Y10CdAg (I4/mmm)

Y10CdAg was modelled from Y5Ag (P4/mmm) by replacing 50% of the Ag by Cd in an ordered pattern.

Method
The geometry is from r2SCAN (500 eV cutoff) under symmetry constraints. Values from the hybrid HSE06, PBEsol and the machine-learned potential PET-MAD-S 1.6 follow a separate relaxation.

Computing times, on virtual CPUs of a shared AMD EPYC server
Method | k-points | One run
r2SCAN | 6×6×6 | 1.7 min on 1 CPU
PBEsol | 6×6×6 | 52 s on 1 CPU
r2SCAN+SOC | 6×6×6 | 2.4 min on 4 CPUs
HSE06 | 6×6×6 | 3 min on 16 CPUs
HSEsol | 6×6×6 | 1.9 min on 16 CPUs
PET-MAD-S 1.6 | n/a | under 1 s on 1 CPU
One run is the wall time to compute the 12-atom cell from scratch, at fixed geometry with those k-points, plus any analysis of its bands, orbitals and charges, which differs between methods.

HSE06 tends to make a metal's bands too wide and its moments too large, so a GGA is often nearer to measurement. The density of states is a broadened average over interpolated bands, and can be 20% or more from the value at the Fermi level itself.

Structure
The crystal is tetragonal, I4/mmm (No. 139), with a = 5.101 Å, c = 28.277 Å. Its sites are Y 4d (0, 1/2, 1/4), 8g (0, 1/2, 0.0676), 4e (0, 0, 0.3403), 4e (0, 0, 0.1607); Cd 2b (0, 0, 1/2); Ag 2a (0, 0, 0).

Properties
Property | Method and value
Formation energy (eV/atom) | r2SCAN gives −0.080, HSE06 gives −0.073, PBEsol gives −0.090, PET-MAD-S 1.6 gives −0.084
Volume per atom (Å³) | r2SCAN gives 30.66, HSE06 gives 31.17, PBEsol gives 28.71, PET-MAD-S 1.6 gives 30.56
Bulk modulus (GPa) | r2SCAN gives 42, HSE06 gives 39, PBEsol gives 46, PET-MAD-S 1.6 gives 41
Density of states within 0.4 eV of E_F (states/eV per atom) | r2SCAN gives 1.44, HSE06 gives 1.23, PBEsol gives 1.41
Shear modulus (GPa) | r2SCAN gives 20, HSE06 gives 20, PBEsol gives 25, PET-MAD-S 1.6 gives 21
Debye temperature from elasticity (K) | r2SCAN gives 214, HSE06 gives 212, PBEsol gives 235, PET-MAD-S 1.6 gives 218

It has no band gap in r2SCAN, and the states at the Fermi level are mainly Y d. It has none in HSE06 or HSEsol either.

Stability
At 0 K, PBEsol finds no imaginary vibration at the zone centre. Its r2SCAN energy of mixing from Y5Ag and Y5Cd in the P4/mmm structure is +4 meV/atom.